Relaxed structures: Al4P2AsSb

One point defect at a time was put into Al4P2AsSb: As-on-Al antisite (next to 4 P); P-on-Al antisite (next to 1 As and 3 Sb). The perfect cell has 32 atoms. Its lattice was held, and the atoms relaxed.

A neutral As-on-Al antisite (next to 4 P) in Al4P2AsSb (R3m), 32-atom cell, relaxed in r2SCAN (VASP):
{"group": "R3m", "cell": {"a": 8.052, "c": 39.603}, "sites": [["Al", "3a", 0, 0, 0.2543], ["Al", "3a", 0, 0, 0.5033], ["Al", "3a", 0, 0, 0.744], ["Al", "9b", 0.0034, 0.5017, 0.2537], ["Al", "9b", 0.1667, 0.3334, 0.8385], ["Al", "9b", 0.1668, 0.3335, 0.3325], ["Al", "9b", 0.1672, 0.3344, 0.0766], ["As", "3a", 0, 0, 0.565], ["As", "3a", 0, 0, 0.9967], ["As", "9b", 0.0003, 0.5001, 0.5671], ["P", "3a", 0, 0, 0.0585], ["P", "3a", 0, 0, 0.3142], ["P", "9b", 0.0214, 0.5107, 0.3133], ["P", "9b", 0.1668, 0.3336, 0.3924], ["Sb", "3a", 0, 0, 0.8111], ["Sb", "9b", 0.0028, 0.5014, 0.8103]]}

A neutral As-on-Al antisite (next to 4 P) in Al4P2AsSb (R3m), 32-atom cell, relaxed in PBE (VASP):
{"group": "R3m", "cell": {"a": 8.111, "c": 39.893}, "sites": [["Al", "3a", 0, 0, 0.2544], ["Al", "3a", 0, 0, 0.5032], ["Al", "3a", 0, 0, 0.7438], ["Al", "9b", 0.0034, 0.5017, 0.2538], ["Al", "9b", 0.1667, 0.3334, 0.8383], ["Al", "9b", 0.1668, 0.3336, 0.3325], ["Al", "9b", 0.1673, 0.3345, 0.0765], ["As", "3a", 0, 0, 0.5651], ["As", "3a", 0, 0, 0.9969], ["As", "9b", 0.0003, 0.5001, 0.5671], ["P", "3a", 0, 0, 0.0588], ["P", "3a", 0, 0, 0.3143], ["P", "9b", 0.0206, 0.5103, 0.3134], ["P", "9b", 0.1668, 0.3336, 0.3923], ["Sb", "3a", 0, 0, 0.8109], ["Sb", "9b", 0.0027, 0.5013, 0.8103]]}

A neutral P-on-Al antisite (next to 1 As and 3 Sb) in Al4P2AsSb (R3m), 32-atom cell, relaxed in r2SCAN (VASP):
{"group": "R3m", "cell": {"a": 8.052, "c": 39.603}, "sites": [["Al", "3a", 0, 0, 0.2429], ["Al", "3a", 0, 0, 0.4992], ["Al", "3a", 0, 0, 0.7537], ["Al", "9b", 0.0004, 0.5002, 0.2421], ["Al", "9b", 0.0032, 0.5016, 0.7549], ["Al", "9b", 0.004, 0.502, 0.0057], ["Al", "9b", 0.1671, 0.3343, 0.8315], ["As", "3a", 0, 0, 0.071], ["As", "9b", 0.0017, 0.5008, 0.0672], ["P", "3a", 0, 0, 0.0011], ["P", "3a", 0, 0, 0.5586], ["P", "3a", 0, 0, 0.8136], ["P", "9b", 0.1667, 0.3334, 0.8916], ["P", "9b", 0.1682, 0.3364, 0.1478], ["Sb", "3a", 0, 0, 0.3102], ["Sb", "9b", 0.0043, 0.5022, 0.309]]}

A neutral P-on-Al antisite (next to 1 As and 3 Sb) in Al4P2AsSb (R3m), 32-atom cell, relaxed in PBE (VASP):
{"group": "R3m", "cell": {"a": 8.111, "c": 39.893}, "sites": [["Al", "3a", 0, 0, 0.2428], ["Al", "3a", 0, 0, 0.4992], ["Al", "3a", 0, 0, 0.7538], ["Al", "9b", 0.0005, 0.5002, 0.2421], ["Al", "9b", 0.0031, 0.5016, 0.755], ["Al", "9b", 0.0038, 0.5019, 0.0055], ["Al", "9b", 0.1671, 0.3341, 0.8316], ["As", "3a", 0, 0, 0.0702], ["As", "9b", 0.0017, 0.5009, 0.0673], ["P", "3a", 0, 0, 0.0016], ["P", "3a", 0, 0, 0.5585], ["P", "3a", 0, 0, 0.8137], ["P", "9b", 0.1667, 0.3334, 0.8916], ["P", "9b", 0.168, 0.336, 0.1479], ["Sb", "3a", 0, 0, 0.3101], ["Sb", "9b", 0.0041, 0.502, 0.309]]}
